CsZnNiF6 (Imma)

The starting structure is Materials Project mp-1228774.

Method
VASP relaxed the atoms and the lattice in PBE+U, with PBE PAW potentials (F, Ni_pv, Zn, Cs_sv), a 520 eV cutoff, Gaussian smearing of 0.05 eV, U = 6.2 eV on Ni d and 4×4×4 k-points along the computed cell's own vectors. r2SCAN was run once at that geometry, with no U, from the same starting spins. The spins are collinear and spin–orbit coupling is left out, so no moment has an orbital part. An atom's moment is the part within a sphere round it, so the atoms' moments needn't add up to the cell's. In a test, such moments on V to Ni lay typically 0.2 to 0.4 μB from measured ordered moments. In a test, a search of spin orders like the one below ended with antiparallel spins for three in four known antiferromagnets, and with parallel ones for seven in eight ferromagnets.

Computing times, on virtual CPUs of a shared Intel Xeon server
Method | k-points | Work | Runs | Total CPU time
PBE+U (VASP) | 4×4×4 | 1 cell of 18 atoms, relaxed | 23 | 42 h
r2SCAN (VASP) | 4×4×4 | 1 cell of 18 atoms, fixed geometry | 1 | 2.2 h
A total includes any relaxation, mostly from another method's geometry, and further runs for band edges, spin states, other properties or references, whose cells and meshes can differ.

The PBE+U formation energy is against the pure elements, each relaxed by the same method but with no U on Ni. It includes the fitted corrections of Wang et al. (2021) that the Materials Project uses: −0.462 eV for each F and −2.541 eV for each Ni. In a test on known compounds, such values lay typically 0.05 eV per atom from measured enthalpies, and over 0.18 in one case of ten. It doesn't show whether the crystal is stable against other compounds.

Structure
The crystal is orthorhombic (Imma). Its 18-atom cell in POSCAR format:
CsZnNiF6
1.0
-3.6694 3.7359 5.2151
3.6694 -3.7359 5.2151
3.6694 3.7359 -5.2151
F Ni Zn Cs
12 2 2 2
Direct
0.3063 0.0563 0.25
0.9229 0.6729 0.25
0.3325 0.6924 0.2707
0.9216 0.0618 0.2293
0.3325 0.0618 0.6401
0.9216 0.6924 0.8599
0.6937 0.9437 0.75
0.0771 0.3271 0.75
0.6675 0.3076 0.7293
0.0784 0.9382 0.7707
0.6675 0.9382 0.3599
0.0784 0.3076 0.1401
0 0 0
0.5 0 0.5
0 0 0.5
0 0.5 0
0.376 0.626 0.75
0.624 0.374 0.25

Spin moments in μB, in the same order of atoms:
PBE+U: 0.00 0.00 −0.11 0.11 −0.11 0.11 0.00 0.00 −0.11 0.11 −0.11 0.11 2.30 −2.30 0.00 0.00 0.00 0.00
r2SCAN: 0.00 0.00 −0.13 0.13 −0.13 0.13 0.00 0.00 −0.13 0.13 −0.13 0.13 2.18 −2.18 0.00 0.00 0.00 0.00

Results
Property | Method and value
Net spin moment of the 18-atom cell | PBE+U gives 0.00 μB, r2SCAN gives 0.00 μB
Formation energy | PBE+U gives −2.472 eV/atom
Volume | PBE+U gives 15.89 Å³ per atom

In PBE+U the state given has antiparallel spins that cancel, and a gap at the computed k-points. Its spins started with sizes of 3 μB on Ni. The crystal was first relaxed from a start with parallel spins, and one other pattern of signs was then tried at that geometry. That lay 24 meV per atom of Ni below the first state, so it was relaxed in its turn and is the one given. The first had parallel spins, with a net moment of 6.00 μB for this cell. An order that wasn't tried may lie lower. The same was done from low starting moments on Ni, which ended 6 meV per atom higher, with up to 1.1 μB on Ni. The relaxation kept the symmetry of the atoms and their starting spins. Any distortions of under 0.02 Å were then averaged out.